Relaxed structures: BaPt2Al2

Films of BaPt2Al2 with (100) faces were cut to different thicknesses. Each has the bulk's composition, and bare surfaces. The in-plane lattice was held at the bulk's, and all atoms relaxed.

BaPt2Al2 (P4/nmm), relaxed in PBEsol (GPAW):
{"group": "P4/nmm", "origin": 2, "cell": {"a": 4.445, "c": 10.429}, "sites": [["Al", "2b", 0.25, 0.75, 0.5], ["Al", "2c", 0.25, 0.25, 0.117], ["Ba", "2c", 0.25, 0.25, 0.7546], ["Pt", "2a", 0.25, 0.75, 0], ["Pt", "2c", 0.25, 0.25, 0.374]]}

BaPt2Al2 (P4/nmm), relaxed in r2SCAN+SOC (our DFT code):
{"group": "P4/nmm", "origin": 2, "cell": {"a": 4.452, "c": 10.556}, "sites": [["Al", "2b", 0.25, 0.75, 0.5], ["Al", "2c", 0.25, 0.25, 0.1146], ["Ba", "2c", 0.25, 0.25, 0.7536], ["Pt", "2a", 0.25, 0.75, 0], ["Pt", "2c", 0.25, 0.25, 0.3755]]}

The (100) surface of BaPt2Al2 (P4/nmm), 4.4 Å film, relaxed in r2SCAN (our DFT code):
10
Lattice="4.4766 0 0 0 10.4983 0 0 0 15.2158" pbc="T T F"
Ba 0 8.231 6.143
Al 0 1.314 6.517
Pt 2.238 0.252 6.728
Al 2.238 4.815 6.769
Pt 0 3.767 6.905
Pt 2.238 6.731 8.311
Al 0 5.683 8.447
Pt 0 10.246 8.488
Al 2.238 9.185 8.699
Ba 2.238 2.267 9.072

The (100) surface of BaPt2Al2 (P4/nmm), 4.4 Å film, relaxed in PBEsol (GPAW):
10
Lattice="4.4446 0 0 0 10.4287 0 0 0 15.2158" pbc="T T F"
Ba 0 8.157 6.187
Al 0 1.304 6.476
Pt 2.222 0.218 6.724
Al 2.222 4.786 6.734
Pt 0 3.739 6.905
Pt 2.222 6.69 8.311
Al 0 5.642 8.482
Pt 0 10.21 8.492
Al 2.222 9.124 8.74
Ba 2.222 2.272 9.029

The (100) surface of BaPt2Al2 (P4/nmm), 4.4 Å film, relaxed in r2SCAN+SOC (our DFT code):
10
Lattice="4.453 0 0 0 10.5506 0 0 0 15.2158" pbc="T T F"
Ba 0 8.279 6.135
Al 0 1.322 6.517
Pt 2.226 0.246 6.731
Al 2.226 4.825 6.787
Pt 0 3.765 6.94
Pt 2.226 6.785 8.276
Al 0 5.726 8.429
Pt 0 10.305 8.484
Al 2.226 9.229 8.699
Ba 2.226 2.271 9.081

The (100) surface of BaPt2Al2 (P4/nmm), 6.6 Å film, relaxed in r2SCAN (our DFT code):
15
Lattice="4.4766 0 0 0 10.4983 0 0 0 17.4315" pbc="T T F"
Ba 0 8.074 6.276
Al 0 1.245 6.362
Pt 0 3.888 6.634
Pt 2.238 0.139 6.724
Al 2.238 5.085 6.741
Ba 2.238 2.474 8.716
Al 0 5.279 8.716
Pt 2.238 6.632 8.716
Al 2.238 9.191 8.716
Pt 0 10.387 8.716
Pt 2.238 0.139 10.708
Al 2.238 5.085 10.69
Pt 0 3.888 10.798
Al 0 1.245 11.069
Ba 0 8.074 11.155

The (100) surface of BaPt2Al2 (P4/nmm), 6.6 Å film, relaxed in PBEsol (GPAW):
15
Lattice="4.4446 0 0 0 10.4287 0 0 0 17.4315" pbc="T T F"
Ba 0 8.021 6.311
Al 0 1.253 6.373
Pt 0 3.853 6.624
Pt 2.222 0.131 6.733
Al 2.222 5.048 6.719
Ba 2.222 2.48 8.716
Al 0 5.246 8.716
Pt 2.222 6.582 8.716
Al 2.222 9.108 8.716
Pt 0 10.327 8.716
Pt 2.222 0.131 10.699
Al 2.222 5.048 10.712
Pt 0 3.853 10.807
Al 0 1.253 11.059
Ba 0 8.021 11.12

The (100) surface of BaPt2Al2 (P4/nmm), 6.6 Å film, relaxed in r2SCAN+SOC (our DFT code):
15
Lattice="4.453 0 0 0 10.5506 0 0 0 17.4315" pbc="T T F"
Ba 0 8.118 6.283
Al 0 1.252 6.367
Pt 0 3.906 6.635
Pt 2.226 0.139 6.742
Al 2.226 5.107 6.754
Ba 2.226 2.494 8.716
Al 0 5.303 8.716
Pt 2.226 6.669 8.716
Al 2.226 9.225 8.716
Pt 0 10.441 8.716
Pt 2.226 0.139 10.69
Al 2.226 5.107 10.678
Pt 0 3.906 10.797
Al 0 1.252 11.064
Ba 0 8.118 11.148

The (100) surface of BaPt2Al2 (P4/nmm), 8.9 Å film, relaxed in r2SCAN (our DFT code):
20
Lattice="4.4766 0 0 0 10.4983 0 0 0 19.6473" pbc="T T F"
Ba 0 8.158 6.25
Al 0 1.312 6.37
Pt 2.238 0.235 6.687
Pt 0 3.916 6.687
Al 2.238 5.102 6.692
Pt 2.238 6.628 8.651
Al 2.238 9.3 8.679
Pt 0 10.476 8.696
Ba 2.238 2.531 8.768
Al 0 5.264 8.784
Al 2.238 5.234 10.863
Ba 0 7.968 10.879
Pt 2.238 0.022 10.951
Al 0 1.199 10.968
Pt 0 3.87 10.996
Al 0 5.397 12.955
Pt 2.238 6.582 12.96
Pt 0 10.263 12.961
Al 2.238 9.186 13.278
Ba 2.238 2.34 13.398

The (100) surface of BaPt2Al2 (P4/nmm), 8.9 Å film, relaxed in PBEsol (GPAW):
20
Lattice="4.4446 0 0 0 10.4287 0 0 0 19.6473" pbc="T T F"
Ba 0 8.088 6.298
Al 0 1.304 6.382
Pt 2.222 0.206 6.715
Pt 0 3.876 6.675
Al 2.222 5.061 6.67
Pt 2.222 6.582 8.653
Al 2.222 9.202 8.71
Pt 0 10.404 8.694
Ba 2.222 2.527 8.762
Al 0 5.228 8.783
Al 0 1.227 10.937
Al 2.222 5.201 10.864
Ba 0 7.902 10.886
Pt 2.222 0.025 10.954
Pt 0 3.847 10.994
Pt 0 10.222 12.932
Al 0 5.368 12.977
Pt 2.222 6.553 12.972
Ba 2.222 2.341 13.35
Al 2.222 9.125 13.265

The (100) surface of BaPt2Al2 (P4/nmm), 8.9 Å film, relaxed in r2SCAN+SOC (our DFT code):
20
Lattice="4.453 0 0 0 10.5506 0 0 0 19.6473" pbc="T T F"
Ba 0 8.202 6.259
Al 0 1.311 6.382
Pt 2.226 0.23 6.718
Pt 0 3.929 6.687
Al 2.226 5.122 6.705
Pt 2.226 6.661 8.652
Al 2.226 9.33 8.691
Pt 0 10.528 8.709
Ba 2.226 2.553 8.766
Al 0 5.29 8.782
Pt 2.226 0.023 10.938
Al 2.226 5.26 10.865
Ba 0 7.998 10.881
Al 0 1.221 10.956
Pt 0 3.89 10.995
Al 0 5.429 12.942
Pt 0 10.321 12.929
Pt 2.226 6.621 12.96
Al 2.226 9.24 13.266
Ba 2.226 2.349 13.388

The (100) surface of BaPt2Al2 (P4/nmm), 11.1 Å film, relaxed in r2SCAN (our DFT code):
25
Lattice="4.4766 0 0 0 10.4983 0 0 0 21.8631" pbc="T T F"
Ba 0 8.109 6.216
Al 0 1.269 6.393
Pt 2.238 0.163 6.694
Pt 0 3.892 6.693
Al 2.238 5.088 6.702
Al 0 5.302 8.73
Pt 2.238 6.615 8.687
Al 2.238 9.224 8.677
Pt 0 10.402 8.704
Ba 2.238 2.514 8.756
Al 0 1.122 10.932
Pt 0 3.936 10.932
Al 2.238 5.255 10.932
Ba 0 7.905 10.932
Pt 2.238 10.441 10.932
Ba 2.238 2.514 13.107
Al 0 5.302 13.133
Pt 2.238 6.615 13.176
Al 2.238 9.224 13.186
Pt 0 10.402 13.159
Pt 2.238 0.163 15.17
Pt 0 3.892 15.17
Al 2.238 5.088 15.161
Al 0 1.269 15.47
Ba 0 8.109 15.647

The (100) surface of BaPt2Al2 (P4/nmm), 11.1 Å film, relaxed in PBEsol (GPAW):
25
Lattice="4.4446 0 0 0 10.4287 0 0 0 21.8631" pbc="T T F"
Ba 0 8.051 6.275
Al 0 1.268 6.414
Pt 2.222 0.145 6.729
Pt 0 3.857 6.674
Al 2.222 5.048 6.68
Al 0 5.252 8.736
Pt 2.222 6.566 8.688
Al 2.222 9.14 8.716
Pt 0 10.345 8.724
Ba 2.222 2.514 8.753
Al 0 1.183 10.932
Pt 0 3.898 10.932
Al 2.222 5.224 10.932
Ba 0 7.849 10.932
Pt 2.222 10.399 10.932
Ba 2.222 2.514 13.11
Al 0 5.252 13.127
Al 2.222 9.14 13.147
Pt 0 10.345 13.139
Pt 2.222 6.566 13.175
Pt 2.222 0.145 15.134
Pt 0 3.857 15.189
Al 2.222 5.048 15.183
Al 0 1.268 15.449
Ba 0 8.051 15.588

The (100) surface of BaPt2Al2 (P4/nmm), 11.1 Å film, relaxed in r2SCAN+SOC (our DFT code):
25
Lattice="4.453 0 0 0 10.5506 0 0 0 21.8631" pbc="T T F"
Ba 0 8.161 6.237
Al 0 1.272 6.405
Pt 2.226 0.17 6.737
Pt 0 3.906 6.696
Al 2.226 5.102 6.717
Al 0 5.326 8.732
Pt 2.226 6.649 8.683
Al 2.226 9.257 8.698
Pt 0 10.456 8.722
Ba 2.226 2.537 8.767
Al 0 1.133 10.932
Pt 0 3.965 10.932
Al 2.226 5.285 10.932
Ba 0 7.932 10.932
Pt 2.226 10.493 10.932
Ba 2.226 2.537 13.096
Al 0 5.326 13.131
Pt 0 10.456 13.142
Pt 2.226 6.649 13.18
Al 2.226 9.257 13.165
Pt 2.226 0.17 15.126
Al 2.226 5.102 15.146
Pt 0 3.906 15.167
Al 0 1.272 15.458
Ba 0 8.161 15.626
